Computed properties of Cs2Cu2Cl3Br3 (Cm)

The starting structure is that of CsCuCl3 (P6_3mc), with half of the Cl replaced by Br in one ordered arrangement.

PBEsol: plane-wave DFT (VASP), gave the structure
SevenNet-0+D3(BJ): machine-learned potential, relaxed for itself

Computing times, on virtual CPUs of a shared server
Method | k-points | One run
PBEsol (VASP) | 4×4×4 | 3.3 min on 4 CPUs
SevenNet-0+D3(BJ) | n/a | under 1 s on 1 CPU
One run is the wall time to compute the 10-atom cell from scratch, at fixed geometry with those k-points, plus any analysis of its bands, orbitals and charges, which differs between methods.

PBEsol often misses the gap of magnetic compounds like this one. The formation energy's elemental references include the Br2 molecule. The spins were started parallel, and another order may lie lower.

Property | Method and value
Formation energy (eV/atom) | PBEsol gives −1.100, SevenNet-0+D3(BJ) gives −1.199
Spin moment per atom (μB) | PBEsol gives 0.19
Volume per atom (Å³) | PBEsol gives 28.03, SevenNet-0+D3(BJ) gives 27.74

It has no band gap in PBEsol. In Quantum ESPRESSO, PBEsol converged to another spin state. Local-orbital LDA in the program SIESTA disagrees on the spin moment per atom, giving 0.00 μB.

At 0 K, SevenNet-0+D3(BJ) finds almost no stiffness against one strain.

The crystal is monoclinic (Cm). Its primitive cell in extended XYZ format, in Å:
10
Lattice="3.6051 -6.2975 -0.0145 -3.6051 -6.2975 -0.0145 0 -0.2183 -6.1736" pbc="T T T"
Cl 0 -10.763 -4.221
Cl -1.979 -5.38 -1.29
Cl 1.979 -5.38 -1.29
Cu 0 -12.653 -2.951
Cu 0 -12.734 -6.078
Br 0 -2.148 -1.679
Br 1.869 -7.42 -4.631
Br -1.869 -7.42 -4.631
Cs 0 -8.489 -1.454
Cs 0 -4.337 -4.607